Relaxed structures: CsAu4Se3

In CsAu4Se3, every Au atom was replaced by Cu, Ag or In. Each began in the structure of CsAu4Se3, and the atoms and the lattice relaxed within its symmetry.

CsCu4Se3 (P4/mmm), relaxed in LDA (VASP):
{"group": "P4/mmm", "cell": {"a": 3.933, "c": 10.067}, "sites": [["Cs", "1b", 0, 0, 0.5], ["Cu", "4i", 0, 0.5, 0.1523], ["Se", "1a", 0, 0, 0], ["Se", "2h", 0.5, 0.5, 0.2846]]}

CsCu4Se3 (P4/mmm), held on the lattice of CsAu4Se3, relaxed in LDA (VASP):
{"group": "P4/mmm", "cell": {"a": 4.176, "c": 10.63}, "sites": [["Cs", "1b", 0, 0, 0.5], ["Cu", "4i", 0, 0.5, 0.1365], ["Se", "1a", 0, 0, 0], ["Se", "2h", 0.5, 0.5, 0.2526]]}
